Relaxed structures: Nb2Pd9Zn

One point defect at a time was put into Nb2Pd9Zn: Nb vacancy; Pd vacancy (site 2 of 4). The perfect cell has 24 atoms. Its lattice was held, and the atoms relaxed.

Nb2Pd9Zn (P4/mmm), relaxed in r2SCAN+D3(BJ):
{"group": "P4/mmm", "cell": {"a": 3.899, "c": 11.679}, "sites": [["Nb", "2g", 0, 0, 0.3246], ["Pd", "1c", 0.5, 0.5, 0], ["Pd", "2e", 0, 0.5, 0.5], ["Pd", "2h", 0.5, 0.5, 0.3352], ["Pd", "4i", 0, 0.5, 0.1676], ["Zn", "1a", 0, 0, 0]]}

A neutral Nb vacancy in Nb2Pd9Zn (P4/mmm), 24-atom cell, relaxed in r2SCAN:
{"group": "I4mm", "cell": {"a": 5.543, "c": 23.501}, "sites": [["Nb", "2a", 0, 0, 0.3365], ["Nb", "2a", 0, 0, 0.6612], ["Nb", "2a", 0, 0, 0.8313], ["Pd", "4b", 0, 0.5, 0.1679], ["Pd", "4b", 0, 0.5, 0.3324], ["Pd", "4b", 0, 0.5, 0.4997], ["Pd", "8c", 0.2494, 0.2494, 0.0849], ["Pd", "8c", 0.2498, 0.2498, 0.9154], ["Pd", "8c", 0.2499, 0.2499, 0.7501], ["Zn", "2a", 0, 0, 0.001], ["Zn", "2a", 0, 0, 0.506]]}

A neutral Nb vacancy in Nb2Pd9Zn (P4/mmm), 24-atom cell, relaxed in PBEsol:
{"group": "I4mm", "cell": {"a": 5.508, "c": 23.323}, "sites": [["Nb", "2a", 0, 0, 0.336], ["Nb", "2a", 0, 0, 0.6617], ["Nb", "2a", 0, 0, 0.8317], ["Pd", "4b", 0, 0.5, 0.1677], ["Pd", "4b", 0, 0.5, 0.3325], ["Pd", "4b", 0, 0.5, 0.4999], ["Pd", "8c", 0.2491, 0.2491, 0.0849], ["Pd", "8c", 0.2499, 0.2499, 0.9157], ["Pd", "8c", 0.25, 0.25, 0.2498], ["Zn", "2a", 0, 0, 0.0012], ["Zn", "2a", 0, 0, 0.5053]]}

A neutral Nb vacancy in Nb2Pd9Zn (P4/mmm), 24-atom cell, relaxed in r2SCAN+D3(BJ):
{"group": "I4mm", "cell": {"a": 5.514, "c": 23.359}, "sites": [["Nb", "2a", 0, 0, 0.3364], ["Nb", "2a", 0, 0, 0.6614], ["Nb", "2a", 0, 0, 0.8314], ["Pd", "4b", 0, 0.5, 0.1678], ["Pd", "4b", 0, 0.5, 0.3325], ["Pd", "4b", 0, 0.5, 0.4999], ["Pd", "8c", 0.2488, 0.2488, 0.0848], ["Pd", "8c", 0.2496, 0.2496, 0.2498], ["Pd", "8c", 0.2499, 0.2499, 0.9158], ["Zn", "2a", 0, 0, 0.001], ["Zn", "2a", 0, 0, 0.5057]]}

A neutral Pd vacancy (site 2 of 4) in Nb2Pd9Zn (P4/mmm), 24-atom cell, relaxed in r2SCAN:
{"group": "Fmmm", "cell": {"a": 7.84, "b": 7.84, "c": 23.501}, "sites": [["Nb", "16n", 0.2483, 0, 0.0862], ["Pd", "4b", 0, 0, 0.5], ["Pd", "8c", 0, 0.25, 0.25], ["Pd", "8e", 0.25, 0.25, 0], ["Pd", "8i", 0, 0, 0.1654], ["Pd", "8i", 0, 0, 0.336], ["Pd", "16j", 0.25, 0.25, 0.165], ["Pd", "16m", 0, 0.2434, 0.0809], ["Zn", "8d", 0.25, 0, 0.25]]}

A neutral Pd vacancy (site 2 of 4) in Nb2Pd9Zn (P4/mmm), 24-atom cell, relaxed in PBEsol:
{"group": "Fmmm", "cell": {"a": 7.789, "b": 7.789, "c": 23.323}, "sites": [["Nb", "16n", 0.2482, 0, 0.0859], ["Pd", "4b", 0, 0, 0.5], ["Pd", "8c", 0, 0.25, 0.25], ["Pd", "8e", 0.25, 0.25, 0], ["Pd", "8i", 0, 0, 0.1653], ["Pd", "8i", 0, 0, 0.3358], ["Pd", "16j", 0.25, 0.25, 0.165], ["Pd", "16m", 0, 0.2443, 0.0812], ["Zn", "8d", 0.25, 0, 0.25]]}

A neutral Pd vacancy (site 2 of 4) in Nb2Pd9Zn (P4/mmm), 24-atom cell, relaxed in r2SCAN+D3(BJ):
{"group": "Fmmm", "cell": {"a": 7.798, "b": 7.798, "c": 23.359}, "sites": [["Nb", "16n", 0.2478, 0, 0.086], ["Pd", "4b", 0, 0, 0.5], ["Pd", "8c", 0, 0.25, 0.25], ["Pd", "8e", 0.25, 0.25, 0], ["Pd", "8i", 0, 0, 0.1657], ["Pd", "8i", 0, 0, 0.3358], ["Pd", "16j", 0.25, 0.25, 0.1653], ["Pd", "16m", 0, 0.2432, 0.081], ["Zn", "8d", 0.25, 0, 0.25]]}
